Computed properties of Ca8Zn3CdSi4 (Pm-3m)

This crystal was derived from Ca2HgSn (Fm-3m) by replacing Hg by Zn, then replacing Sn by Si, then replacing 25% of the Zn by Cd in an ordered pattern.

Method
Structure relaxed by r2SCAN in the program VASP. Relaxed separately: PBEsol (VASP) and the machine-learned potential PET-OMat-S.

Computing times, on virtual CPUs of a shared AMD EPYC server
Method | k-points | One run
r2SCAN (VASP) | 5×5×5 | 3.7 min on 12 CPUs
PBEsol (VASP) | 5×5×5 | 3.6 min on 2 CPUs
MS-PBEl (VASP) | 5×5×5 | 5.9 min on 6 CPUs
HSE06 (VASP) | 3×3×3 | 15 min on 16 CPUs
PET-OMat-S | n/a | under 1 s on 1 CPU
One run is the wall time to compute the 16-atom cell from scratch, at fixed geometry with those k-points, plus any analysis of its bands, orbitals and charges, which differs between methods.

Structure
data_Ca8Zn3CdSi4
_symmetry_space_group_name_H-M 'Pm-3m'
_symmetry_Int_Tables_number 221
_cell_length_a 7.254
_cell_length_b 7.254
_cell_length_c 7.254
_cell_angle_alpha 90
_cell_angle_beta 90
_cell_angle_gamma 90
loop_
_atom_site_label
_atom_site_fract_x
_atom_site_fract_y
_atom_site_fract_z
Ca1 0.2527 0.2527 0.2527
Si1 0.5 0.5 0.5
Si2 0 0 0.5
Cd1 0 0 0
Zn1 0 0.5 0.5

Stability
At 0 K, PET-OMat-S finds no imaginary vibration at the zone centre.

Properties
Formation energy (eV/atom): r2SCAN gives −0.376, PBEsol gives −0.368, PET-OMat-S gives −0.346
Volume per atom (Å³): r2SCAN gives 23.86, PBEsol gives 23.00, PET-OMat-S gives 24.28
Bulk modulus (GPa): PET-OMat-S gives 38

It has no band gap in r2SCAN.